Monoclinic Li4InVO6 from first principles

The starting structure is that of Li2GeO3 (Cmc2_1), with Ge replaced by equal parts of In and V in one ordered arrangement.

Method
We optimised the atoms and lattice with plane-wave PBEsol in Quantum ESPRESSO, keeping the symmetry. We then ran G0W0@PBE (VASP) and LAK (VASP) on the result. For comparison we relaxed it with the machine-learned potential PET-OMat-S.

Computing times, on virtual CPUs of a shared server
Method | k-points | One run
PBEsol (Quantum ESPRESSO) | 5×5×5 | 3.3 min on 4 CPUs
LAK (VASP) | 5×5×5 | not given
PBE0 (VASP) | 3×3×3 | not given
G0W0@PBE (VASP) | 2×2×2 | not given
PET-OMat-S | n/a | under 1 s on 1 CPU
One run is the wall time to compute the 12-atom cell from scratch, at fixed geometry with those k-points, plus any analysis of its bands, orbitals and charges, which differs between methods.

The G0W0@PBE gap is rough, as its k-mesh is coarse.

Properties
Band gap (eV): PBEsol gives 2.57, G0W0@PBE gives 5.11, LAK gives 2.89
Formation energy (eV/atom): PBEsol gives −2.102
Volume per atom (Å³): PBEsol gives 11.50, PET-OMat-S gives 12.08
Bulk modulus (GPa): PET-OMat-S gives 53
Highest TO phonon at Γ (cm⁻¹): PBEsol gives 846, PET-OMat-S gives 818

In PBEsol the gap is indirect; the valence edge is mainly O p; the conduction edge is mainly V d and O p.

Stability
At 0 K, PBEsol finds no imaginary vibration at the zone centre.

Structure
The crystal is monoclinic, Cm (No. 8), with a = 5.593 Å, b = 9.934 Å, c = 4.968 Å, β = 90.4°. Its sites are Li 4b (0.159, 0.317, 0.478), 4b (0.340, 0.175, 0.999); O 2a (0.879, 0, 0.584), 4b (0.163, 0.323, 0.100), 2a (0.175, 0, 0.137), 4b (0.321, 0.141, 0.596); V 2a (0.181, 0, 0.486); In 2a (0.799, 0, 0.012). Li has 4 O at 1.84 to 2.26 Å; V has 4 O at 1.70 to 1.76 Å; In has 4 O at 1.97 to 2.19 Å.